Relaxed structures: V4Mo3Co

In V4Mo3Co, one Mo atom in 12 (8-fold site) was replaced by Nb, Ta or W. All runs used one cell of 32 atoms, in which the atoms and the lattice relaxed.

Nb substituting for Mo (8-fold site) in V4Mo3Co (P4/mmm), 1 in 12, spin-polarized, relaxed in r2SCAN:
{"group": "I4/mmm", "cell": {"a": 6.08, "c": 23.984}, "sites": [["Co", "4d", 0, 0.5, 0.25], ["Co", "4e", 0, 0, 0.2499], ["Mo", "2a", 0, 0, 0], ["Mo", "4c", 0, 0.5, 0], ["Mo", "4e", 0, 0, 0.1289], ["Mo", "4e", 0, 0, 0.3711], ["Mo", "8g", 0, 0.5, 0.1291], ["Nb", "2b", 0, 0, 0.5], ["V", "16m", 0.2477, 0.2477, 0.0657], ["V", "16m", 0.2497, 0.2497, 0.3085]]}

Nb substituting for Mo (8-fold site) in V4Mo3Co (P4/mmm), 1 in 12, spin-polarized, relaxed in PBEsol:
{"group": "I4/mmm", "cell": {"a": 6.033, "c": 23.773}, "sites": [["Co", "4d", 0, 0.5, 0.25], ["Co", "4e", 0, 0, 0.2498], ["Mo", "2a", 0, 0, 0], ["Mo", "4c", 0, 0.5, 0], ["Mo", "4e", 0, 0, 0.1292], ["Mo", "4e", 0, 0, 0.3707], ["Mo", "8g", 0, 0.5, 0.1294], ["Nb", "2b", 0, 0, 0.5], ["V", "16m", 0.248, 0.248, 0.0657], ["V", "16m", 0.2498, 0.2498, 0.3085]]}

Ta substituting for Mo (8-fold site) in V4Mo3Co (P4/mmm), 1 in 12, spin-polarized, relaxed in r2SCAN:
{"group": "I4/mmm", "cell": {"a": 6.08, "c": 23.984}, "sites": [["Co", "4d", 0, 0.5, 0.25], ["Co", "4e", 0, 0, 0.25], ["Mo", "2a", 0, 0, 0], ["Mo", "4c", 0, 0.5, 0], ["Mo", "4e", 0, 0, 0.129], ["Mo", "4e", 0, 0, 0.3715], ["Mo", "8g", 0, 0.5, 0.1292], ["Ta", "2b", 0, 0, 0.5], ["V", "16m", 0.2473, 0.2473, 0.0658], ["V", "16m", 0.2496, 0.2496, 0.3085]]}

Ta substituting for Mo (8-fold site) in V4Mo3Co (P4/mmm), 1 in 12, spin-polarized, relaxed in PBEsol:
{"group": "I4/mmm", "cell": {"a": 6.033, "c": 23.776}, "sites": [["Co", "4d", 0, 0.5, 0.25], ["Co", "4e", 0, 0, 0.25], ["Mo", "2b", 0, 0, 0.5], ["Mo", "4c", 0, 0.5, 0], ["Mo", "4e", 0, 0, 0.129], ["Mo", "4e", 0, 0, 0.3706], ["Mo", "8g", 0, 0.5, 0.1295], ["Ta", "2a", 0, 0, 0], ["V", "16m", 0.2476, 0.2476, 0.4341], ["V", "16m", 0.2497, 0.2497, 0.1915]]}

W substituting for Mo (8-fold site) in V4Mo3Co (P4/mmm), 1 in 12, spin-polarized, relaxed in r2SCAN:
{"group": "I4/mmm", "cell": {"a": 6.072, "c": 23.921}, "sites": [["Co", "4d", 0, 0.5, 0.25], ["Co", "4e", 0, 0, 0.2501], ["Mo", "2a", 0, 0, 0], ["Mo", "4c", 0, 0.5, 0], ["Mo", "4e", 0, 0, 0.1287], ["Mo", "4e", 0, 0, 0.3716], ["Mo", "8g", 0, 0.5, 0.1288], ["V", "16m", 0.2496, 0.2496, 0.0649], ["V", "16m", 0.2499, 0.2499, 0.3087], ["W", "2b", 0, 0, 0.5]]}

W substituting for Mo (8-fold site) in V4Mo3Co (P4/mmm), 1 in 12, spin-polarized, relaxed in PBEsol:
{"group": "I4/mmm", "cell": {"a": 6.028, "c": 23.711}, "sites": [["Co", "4d", 0, 0.5, 0.25], ["Co", "4e", 0, 0, 0.2501], ["Mo", "2a", 0, 0, 0], ["Mo", "4c", 0, 0.5, 0], ["Mo", "4e", 0, 0, 0.1291], ["Mo", "4e", 0, 0, 0.3712], ["Mo", "8g", 0, 0.5, 0.1291], ["V", "16m", 0.2496, 0.2496, 0.065], ["V", "16m", 0.2499, 0.2499, 0.3087], ["W", "2b", 0, 0, 0.5]]}
